Relaxed structures: BaLaTe2

Films of BaLaTe2 with (10-10) faces were cut to different thicknesses. Each has the bulk's composition, and bare surfaces. Indices refer to the conventional cell of the ordered crystal (R-3m). The in-plane lattice was held at the bulk's, and all atoms relaxed.

The (10-10) surface of BaLaTe2 (R-3m), 4.0 Å film, relaxed in r2SCAN:
12
Lattice="4.7231 0 0 0 23.8205 0 0 0 15.678" pbc="T T F"
Ba 2.362 6.374 6.033
Te 2.362 2.6 6.221
Te 0 8.859 6.589
Te 2.362 18.297 7.732
La 0 3.97 7.839
Ba 0 15.88 7.839
La 2.362 21.282 7.797
La 2.362 10.479 7.882
Te 2.362 13.464 7.946
Te 0 22.901 9.089
Te 2.362 5.34 9.457
Ba 2.362 1.566 9.646

The (10-10) surface of BaLaTe2 (R-3m), 4.0 Å film, relaxed in PBEsol:
12
Lattice="4.6385 0 0 0 23.4556 0 0 0 15.678" pbc="T T F"
Ba 2.319 6.224 6.001
Te 2.319 2.583 6.217
Te 0 8.588 6.706
La 0 3.909 7.839
Ba 0 15.637 7.839
Te 2.319 18.033 7.784
La 2.319 20.994 7.777
La 2.319 10.28 7.901
Te 2.319 13.241 7.894
Te 0 22.686 8.972
Te 2.319 5.235 9.462
Ba 2.319 1.595 9.677

The (10-10) surface of BaLaTe2 (R-3m), 5.4 Å film, relaxed in r2SCAN:
16
Lattice="4.7231 0 0 0 23.8205 0 0 0 17.0171" pbc="T T F"
Te 2.362 2.587 4.643
La 0 4.166 5.876
Te 2.362 6.42 6.946
Te 0 21.871 7.124
La 2.362 19.655 7.166
Ba 2.362 0.56 7.426
Ba 2.362 9.803 7.58
Te 2.362 13.075 8.344
Te 0 2.805 8.673
Ba 0 6.077 9.437
Ba 0 15.321 9.591
Te 2.362 17.83 9.893
La 0 20.046 9.851
Te 0 9.46 10.071
La 2.362 11.714 11.141
Te 0 13.293 12.374

The (10-10) surface of BaLaTe2 (R-3m), 5.4 Å film, relaxed in PBEsol:
16
Lattice="4.6385 0 0 0 23.4556 0 0 0 17.0171" pbc="T T F"
Te 2.319 2.576 4.658
La 0 4.16 5.89
Te 2.319 6.319 6.987
La 2.319 19.336 7.165
Te 0 21.548 7.229
Ba 2.319 0.587 7.382
Ba 2.319 9.655 7.58
Te 2.319 12.866 8.384
Te 0 2.771 8.633
Ba 0 5.982 9.437
Ba 0 15.05 9.636
Te 2.319 17.545 9.788
La 0 19.757 9.852
Te 0 9.318 10.03
La 2.319 11.477 11.127
Te 0 13.061 12.359

The (10-10) surface of BaLaTe2 (R-3m), 6.7 Å film, relaxed in r2SCAN:
20
Lattice="4.7231 0 0 0 23.8205 0 0 0 18.3561" pbc="T T F"
La 2.362 20.817 5.85
Te 2.362 12.889 6.209
Ba 0 15.138 6.52
Te 0 22.605 6.881
Te 2.362 17.917 7.189
Te 2.362 3.756 7.545
Ba 2.362 7.234 7.931
Te 0 9.571 8.475
La 0 19.858 8.679
Ba 2.362 0 9.178
La 2.362 11.91 9.178
La 0 3.963 9.677
Te 0 14.25 9.881
Ba 2.362 16.586 10.426
Te 2.362 20.065 10.811
Te 2.362 5.903 11.167
Te 0 1.215 11.475
Ba 0 8.682 11.836
Te 2.362 10.932 12.147
La 2.362 3.003 12.506

The (10-10) surface of BaLaTe2 (R-3m), 6.7 Å film, relaxed in PBEsol:
20
Lattice="4.6385 0 0 0 23.4556 0 0 0 18.3561" pbc="T T F"
La 2.319 20.481 5.874
Te 2.319 12.682 6.237
Ba 0 14.909 6.565
Te 0 22.256 6.927
Te 2.319 17.646 7.213
Te 2.319 3.654 7.576
Ba 2.319 7.112 7.965
Te 0 9.437 8.493
La 0 19.542 8.686
Ba 2.319 0 9.178
La 2.319 11.728 9.178
La 0 3.913 9.67
Te 0 14.018 9.863
Ba 2.319 16.343 10.391
Te 2.319 19.802 10.78
Te 2.319 5.81 11.143
Te 0 1.2 11.429
Ba 0 8.546 11.791
Te 2.319 10.773 12.119
La 2.319 2.975 12.482

The (10-10) surface of BaLaTe2 (R-3m), 8.0 Å film, relaxed in r2SCAN:
24
Lattice="4.7231 0 0 0 23.8205 0 0 0 19.6951" pbc="T T F"
La 2.362 19.713 6.063
Te 2.362 3.661 6.183
Te 0 21.862 6.277
Te 2.362 12.548 7.397
Ba 2.362 0.392 7.467
Ba 2.362 9.075 7.574
Ba 0 14.906 7.894
La 0 4.514 8.013
Te 2.362 17.553 8.382
La 0 19.837 9.13
Te 0 1.893 9.836
Te 0 9.855 9.753
Te 2.362 6.048 9.859
Te 2.362 21.906 9.942
La 2.362 11.923 10.565
Te 0 14.208 11.313
La 2.362 3.426 11.682
Ba 2.362 16.855 11.801
Ba 0 22.686 12.121
Ba 0 7.548 12.228
Te 0 19.213 12.299
Te 2.362 9.898 13.418
Te 0 4.28 13.512
La 0 12.048 13.632

The (10-10) surface of BaLaTe2 (R-3m), 8.0 Å film, relaxed in PBEsol:
24
Lattice="4.6385 0 0 0 23.4556 0 0 0 19.6951" pbc="T T F"
La 2.319 19.451 6.106
Te 2.319 3.65 6.239
Te 0 21.556 6.334
Ba 2.319 0.428 7.489
Te 2.319 12.301 7.469
Ba 2.319 8.868 7.673
Ba 0 14.641 7.972
La 0 4.466 8.078
Te 2.319 17.275 8.353
La 0 19.538 9.101
Te 0 1.833 9.809
Te 0 9.695 9.795
Te 2.319 5.985 9.887
Te 2.319 21.579 9.9
La 2.319 11.737 10.594
Te 0 13.999 11.342
La 2.319 3.353 11.617
Ba 2.319 16.633 11.723
Ba 0 22.407 12.022
Ba 0 7.391 12.206
Te 0 18.973 12.226
Te 2.319 9.718 13.361
Te 0 4.168 13.456
La 0 11.823 13.589
